Computed properties of CsVAs2O7 (C2)

This crystal was modelled from CsVP2S7 (C2) by replacing P by As, then replacing S by O.

How was it computed?
The geometry is from PBEsol (VASP, 520 eV cutoff) under symmetry constraints. Single-point runs followed with the hybrid HSE06 (VASP). Values from r2SCAN (VASP) follow a separate relaxation.

Computing times, on virtual CPUs of a shared Intel Xeon server
Method | k-points | One run
PBEsol (VASP) | 5×5×5 | 2.3 min on 8 CPUs
r2SCAN (VASP) | 5×5×5 | 2.4 min on 16 CPUs
HSE06 (VASP) | 6×6×6 | 97 min on 16 CPUs
One run is the wall time to compute the 11-atom cell from scratch, at fixed geometry with those k-points, plus any analysis of its bands, orbitals and charges, which differs between methods. HSE06 (VASP) takes its exact exchange from every second k-point along each axis.

The cell's proportions changed by 27% as it relaxed. The spins were started parallel, and another order may lie lower.

Where are the atoms?
The crystal is monoclinic (C2). Its primitive cell in POSCAR format:
CsVAs2O7
1.0
3.7926 -4.2572 0.3632
3.7926 4.2572 0.3632
-0.29 0 6.3553
As O V Cs
2 7 1 1
Direct
0.9352 0.448 0.5668
0.552 0.0648 0.4332
0.8525 0.1475 0.5
0.6859 0.5502 0.66
0.4498 0.3141 0.34
0.5645 0.8375 0.2672
0.1625 0.4355 0.7328
0.4001 0.9038 0.6397
0.0962 0.5999 0.3603
0.3976 0.6024 0.5
0.0641 0.9359 0

V has 6 O at 1.96 to 2.10 Å; As has 4 O at 1.69 to 1.80 Å.

What does the calculation predict?
Property | Method and value
Band gap (eV) | PBEsol gives 0.13, HSE06 gives 3.05, r2SCAN gives 1.01
Formation energy (eV/atom) | PBEsol gives −1.610, r2SCAN gives −1.784
Spin moment per atom (μB) | PBEsol gives 0.18, HSE06 gives 0.18, r2SCAN gives 0.18
Volume per atom (Å³) | PBEsol gives 18.74, r2SCAN gives 18.62

The PBEsol gap is so narrow that the bands may be crossed or inverted. OFR2 in the program VASP has no result, as it failed a test of convergence. PBEsol+DMFT in the program w2dynamics has no result, as its self-consistent loop didn't settle.